Li3AgSc8Ni4 (I4/mmm)

This crystal was derived from MgSc2Ni (P4/mmm) by replacing Mg by Li, then replacing 25% of the Li by Zn in an ordered pattern, then replacing Zn by Ag.

Method
The geometry is from r2SCAN (VASP, 520 eV cutoff) under symmetry constraints. Values from PBEsol (VASP) and the machine-learned potential PET-OMat-S follow a separate relaxation.

Computing times, on virtual CPUs of a shared Intel Xeon server
Method | k-points | One run
r2SCAN (VASP) | 6×6×6 | 4.6 min on 16 CPUs
PBEsol (VASP) | 6×6×6 | 3 min on 6 CPUs
PET-OMat-S | n/a | under 1 s on 1 CPU
One run is the wall time to compute the 16-atom cell from scratch, at fixed geometry with those k-points, plus any analysis of its bands, orbitals and charges, which differs between methods.

The properties listed below are for a state with no moment on Ni. The density of states is a broadened average over interpolated bands, and can be 20% or more from the value at the Fermi level itself. The k-mesh alone can make changes of about 3% in the density of states, so its trend here is hardly resolved.

Structure
The crystal is tetragonal (I4/mmm). Its primitive cell in extended XYZ format, in Å:
16
Lattice="0 6.3819 0 -6.3819 0 0 3.1909 3.1909 7.1775" pbc="T T T"
Ag -4.786 1.595 0
Li -1.595 1.595 0
Li -4.786 4.786 0
Li -1.595 4.786 0
Sc 0.017 6.399 2.068
Sc -3.208 6.399 2.068
Sc 0.017 3.174 2.068
Sc -3.208 3.174 2.068
Sc -0.017 6.365 5.11
Sc -3.174 6.365 5.11
Sc -0.017 3.208 5.11
Sc -3.174 3.208 5.11
Ni 1.595 7.977 3.675
Ni -1.595 1.595 3.589
Ni 1.595 4.786 3.589
Ni -1.595 4.786 3.503

Properties
Property | r2SCAN | PBEsol | PET-OMat-S
Formation energy (eV/atom) | −0.242 | −0.244 | −0.258
Volume per atom (Å³) | 18.27 | 17.68 | 18.47
Bulk modulus (GPa) | n/a | n/a | 60
Density of states within 0.4 eV of E_F (states/eV per atom) | 0.75 | 0.85 | n/a

It has no band gap in r2SCAN. r2SCAN in the program GPAW has no result, as it didn't converge within the allowed steps.

Stability
At 0 K, PET-OMat-S finds no imaginary vibration in a supercell of 64 atoms.